Relaxed structures: AlBN2

Hydrostatic pressure was applied to AlBN2. The atoms and the lattice relaxed at each pressure.

AlBN2 (P3m1), relaxed in AM05 (ABINIT):
{"group": "P3m1", "cell": {"a": 2.848, "c": 4.663}, "sites": [["Al", "1c", "2/3", "1/3", 0.5042], ["B", "1a", 0, 0, 0.9861], ["N", "1a", 0, 0, 0.6607], ["N", "1c", "2/3", "1/3", 0.099]]}

AlBN2 (P3m1), relaxed in TM (VASP):
{"group": "P3m1", "cell": {"a": 2.85, "c": 4.661}, "sites": [["Al", "1c", "2/3", "1/3", 0.5043], ["B", "1a", 0, 0, 0.9859], ["N", "1a", 0, 0, 0.6599], ["N", "1c", "2/3", "1/3", 0.0999]]}

AlBN2 (P3m1), relaxed in PBEsol+D3 (SIESTA):
{"group": "P3m1", "cell": {"a": 2.844, "c": 4.667}, "sites": [["Al", "1c", "2/3", "1/3", 0.5037], ["B", "1a", 0, 0, 0.9872], ["N", "1a", 0, 0, 0.6601], ["N", "1c", "2/3", "1/3", 0.099]]}

AlBN2 (P3m1), at 2 GPa, relaxed in r2SCAN (VASP):
{"group": "P3m1", "cell": {"a": 2.85, "c": 4.639}, "sites": [["Al", "1c", "2/3", "1/3", 0.5055], ["B", "1a", 0, 0, 0.9854], ["N", "1a", 0, 0, 0.6586], ["N", "1c", "2/3", "1/3", 0.1005]]}

AlBN2 (P3m1), at 2 GPa, relaxed in AM05 (ABINIT):
{"group": "P3m1", "cell": {"a": 2.84, "c": 4.653}, "sites": [["Al", "1c", "2/3", "1/3", 0.5039], ["B", "1a", 0, 0, 0.9864], ["N", "1a", 0, 0, 0.6608], ["N", "1c", "2/3", "1/3", 0.099]]}

AlBN2 (P3m1), at 2 GPa, relaxed in TM (VASP):
{"group": "P3m1", "cell": {"a": 2.841, "c": 4.652}, "sites": [["Al", "1c", "2/3", "1/3", 0.504], ["B", "1a", 0, 0, 0.9861], ["N", "1a", 0, 0, 0.66], ["N", "1c", "2/3", "1/3", 0.0998]]}

AlBN2 (P3m1), at 2 GPa, relaxed in PBEsol+D3 (SIESTA):
{"group": "P3m1", "cell": {"a": 2.837, "c": 4.657}, "sites": [["Al", "1c", "2/3", "1/3", 0.5034], ["B", "1a", 0, 0, 0.9874], ["N", "1a", 0, 0, 0.6602], ["N", "1c", "2/3", "1/3", 0.099]]}

AlBN2 (P3m1), at 4 GPa, relaxed in r2SCAN (VASP):
{"group": "P3m1", "cell": {"a": 2.842, "c": 4.63}, "sites": [["Al", "1c", "2/3", "1/3", 0.5052], ["B", "1a", 0, 0, 0.9856], ["N", "1a", 0, 0, 0.6587], ["N", "1c", "2/3", "1/3", 0.1005]]}

AlBN2 (P3m1), at 4 GPa, relaxed in AM05 (ABINIT):
{"group": "P3m1", "cell": {"a": 2.832, "c": 4.644}, "sites": [["Al", "1c", "2/3", "1/3", 0.5036], ["B", "1a", 0, 0, 0.9866], ["N", "1a", 0, 0, 0.6609], ["N", "1c", "2/3", "1/3", 0.0989]]}

AlBN2 (P3m1), at 4 GPa, relaxed in TM (VASP):
{"group": "P3m1", "cell": {"a": 2.834, "c": 4.643}, "sites": [["Al", "1c", "2/3", "1/3", 0.5037], ["B", "1a", 0, 0, 0.9864], ["N", "1a", 0, 0, 0.6602], ["N", "1c", "2/3", "1/3", 0.0998]]}

AlBN2 (P3m1), at 4 GPa, relaxed in PBEsol+D3 (SIESTA):
{"group": "P3m1", "cell": {"a": 2.829, "c": 4.648}, "sites": [["Al", "1c", "2/3", "1/3", 0.5032], ["B", "1a", 0, 0, 0.9876], ["N", "1a", 0, 0, 0.6603], ["N", "1c", "2/3", "1/3", 0.099]]}

AlBN2 (P3m1), at 6 GPa, relaxed in r2SCAN (VASP):
{"group": "P3m1", "cell": {"a": 2.834, "c": 4.621}, "sites": [["Al", "1c", "2/3", "1/3", 0.5049], ["B", "1a", 0, 0, 0.9858], ["N", "1a", 0, 0, 0.6588], ["N", "1c", "2/3", "1/3", 0.1004]]}

AlBN2 (P3m1), at 6 GPa, relaxed in PBEsol (Quantum ESPRESSO):
{"group": "P3m1", "cell": {"a": 2.827, "c": 4.642}, "sites": [["Al", "1c", "2/3", "1/3", 0.5032], ["B", "1a", 0, 0, 0.9867], ["N", "1a", 0, 0, 0.6613], ["N", "1c", "2/3", "1/3", 0.0988]]}

AlBN2 (P3m1), at 6 GPa, relaxed in AM05 (ABINIT):
{"group": "P3m1", "cell": {"a": 2.824, "c": 4.635}, "sites": [["Al", "1c", "2/3", "1/3", 0.5033], ["B", "1a", 0, 0, 0.9868], ["N", "1a", 0, 0, 0.661], ["N", "1c", "2/3", "1/3", 0.0989]]}

AlBN2 (P3m1), at 6 GPa, relaxed in TM (VASP):
{"group": "P3m1", "cell": {"a": 2.826, "c": 4.634}, "sites": [["Al", "1c", "2/3", "1/3", 0.5035], ["B", "1a", 0, 0, 0.9866], ["N", "1a", 0, 0, 0.6603], ["N", "1c", "2/3", "1/3", 0.0997]]}

AlBN2 (P3m1), at 6 GPa, relaxed in PBEsol+D3 (SIESTA):
{"group": "P3m1", "cell": {"a": 2.822, "c": 4.639}, "sites": [["Al", "1c", "2/3", "1/3", 0.5029], ["B", "1a", 0, 0, 0.9878], ["N", "1a", 0, 0, 0.6604], ["N", "1c", "2/3", "1/3", 0.0989]]}
